Relaxed structures: LaRu2Ga2

In LaRu2Ga2, every Ga atom was replaced by B, Al or As. Each began in the structure of LaRu2Ga2, and the atoms and the lattice relaxed within its symmetry.

LaRu2Ga2 (I4/mmm), relaxed in r2SCAN+SOC (our DFT code):
{"group": "I4/mmm", "cell": {"a": 4.466, "c": 9.44}, "sites": [["Ga", "4e", 0, 0, 0.3609], ["La", "2a", 0, 0, 0], ["Ru", "4d", 0, 0.5, 0.25]]}

LaRu2Ga2 (I4/mmm), relaxed in rMS-RPBEl (VASP):
{"group": "I4/mmm", "cell": {"a": 4.452, "c": 9.508}, "sites": [["Ga", "4e", 0, 0, 0.3613], ["La", "2a", 0, 0, 0], ["Ru", "4d", 0, 0.5, 0.25]]}

LaRu2B2 (I4/mmm), relaxed in PBEsol (our DFT code):
{"group": "I4/mmm", "cell": {"a": 3.998, "c": 9.766}, "sites": [["B", "4e", 0, 0, 0.3164], ["La", "2a", 0, 0, 0], ["Ru", "4d", 0, 0.5, 0.25]]}

LaRu2B2 (I4/mmm), relaxed in r2SCAN+SOC (our DFT code):
{"group": "I4/mmm", "cell": {"a": 4.031, "c": 9.894}, "sites": [["B", "4e", 0, 0, 0.3123], ["La", "2a", 0, 0, 0], ["Ru", "4d", 0, 0.5, 0.25]]}

LaRu2B2 (I4/mmm), relaxed in rMS-RPBEl (VASP):
{"group": "I4/mmm", "cell": {"a": 4.032, "c": 9.884}, "sites": [["B", "4e", 0, 0, 0.314], ["La", "2a", 0, 0, 0], ["Ru", "4d", 0, 0.5, 0.25]]}

LaRu2B2 (I4/mmm), relaxed in HSE06 (our DFT code):
{"group": "I4/mmm", "cell": {"a": 4.033, "c": 9.814}, "sites": [["B", "4e", 0, 0, 0.3082], ["La", "2a", 0, 0, 0], ["Ru", "4d", 0, 0.5, 0.25]]}

LaRu2Al2 (I4/mmm), relaxed in PBEsol (our DFT code):
{"group": "I4/mmm", "cell": {"a": 4.474, "c": 9.314}, "sites": [["Al", "4e", 0, 0, 0.3541], ["La", "2a", 0, 0, 0], ["Ru", "4d", 0, 0.5, 0.25]]}

LaRu2Al2 (I4/mmm), relaxed in r2SCAN+SOC (our DFT code):
{"group": "I4/mmm", "cell": {"a": 4.508, "c": 9.42}, "sites": [["Al", "4e", 0, 0, 0.3515], ["La", "2a", 0, 0, 0], ["Ru", "4d", 0, 0.5, 0.25]]}

LaRu2Al2 (I4/mmm), relaxed in rMS-RPBEl (VASP):
{"group": "I4/mmm", "cell": {"a": 4.512, "c": 9.413}, "sites": [["Al", "4e", 0, 0, 0.3529], ["La", "2a", 0, 0, 0], ["Ru", "4d", 0, 0.5, 0.25]]}

LaRu2Al2 (I4/mmm), relaxed in HSE06 (our DFT code):
{"group": "I4/mmm", "cell": {"a": 4.512, "c": 9.336}, "sites": [["Al", "4e", 0, 0, 0.3475], ["La", "2a", 0, 0, 0], ["Ru", "4d", 0, 0.5, 0.25]]}

LaRu2As2 (I4/mmm), relaxed in r2SCAN+SOC (our DFT code):
{"group": "I4/mmm", "cell": {"a": 4.175, "c": 10.948}, "sites": [["As", "4e", 0, 0, 0.362], ["La", "2a", 0, 0, 0], ["Ru", "4d", 0, 0.5, 0.25]]}

LaRu2As2 (I4/mmm), relaxed in rMS-RPBEl (VASP):
{"group": "I4/mmm", "cell": {"a": 4.193, "c": 10.621}, "sites": [["As", "4e", 0, 0, 0.3655], ["La", "2a", 0, 0, 0], ["Ru", "4d", 0, 0.5, 0.25]]}

LaRu2As2 (I4/mmm), relaxed in HSE06 (our DFT code):
{"group": "I4/mmm", "cell": {"a": 4.192, "c": 10.449}, "sites": [["As", "4e", 0, 0, 0.3656], ["La", "2a", 0, 0, 0], ["Ru", "4d", 0, 0.5, 0.25]]}

LaRu2Al2 (I4/mmm), held on the lattice of LaRu2Ga2, relaxed in r2SCAN (our DFT code):
{"group": "I4/mmm", "cell": {"a": 4.465, "c": 9.444}, "sites": [["Al", "4e", 0, 0, 0.3534], ["La", "2a", 0, 0, 0], ["Ru", "4d", 0, 0.5, 0.25]]}

LaRu2Al2 (I4/mmm), held on the lattice of LaRu2Ga2, relaxed in PBEsol (our DFT code):
{"group": "I4/mmm", "cell": {"a": 4.396, "c": 9.477}, "sites": [["Al", "4e", 0, 0, 0.3577], ["La", "2a", 0, 0, 0], ["Ru", "4d", 0, 0.5, 0.25]]}

LaRu2Al2 (I4/mmm), held on the lattice of LaRu2Ga2, relaxed in r2SCAN+SOC (our DFT code):
{"group": "I4/mmm", "cell": {"a": 4.466, "c": 9.438}, "sites": [["Al", "4e", 0, 0, 0.3533], ["La", "2a", 0, 0, 0], ["Ru", "4d", 0, 0.5, 0.25]]}

LaRu2Al2 (I4/mmm), held on the lattice of LaRu2Ga2, relaxed in rMS-RPBEl (VASP):
{"group": "I4/mmm", "cell": {"a": 4.452, "c": 9.507}, "sites": [["Al", "4e", 0, 0, 0.3555], ["La", "2a", 0, 0, 0], ["Ru", "4d", 0, 0.5, 0.25]]}

LaRu2Al2 (I4/mmm), held on the lattice of LaRu2Ga2, relaxed in HSE06 (our DFT code):
{"group": "I4/mmm", "cell": {"a": 4.523, "c": 9.256}, "sites": [["Al", "4e", 0, 0, 0.3478], ["La", "2a", 0, 0, 0], ["Ru", "4d", 0, 0.5, 0.25]]}
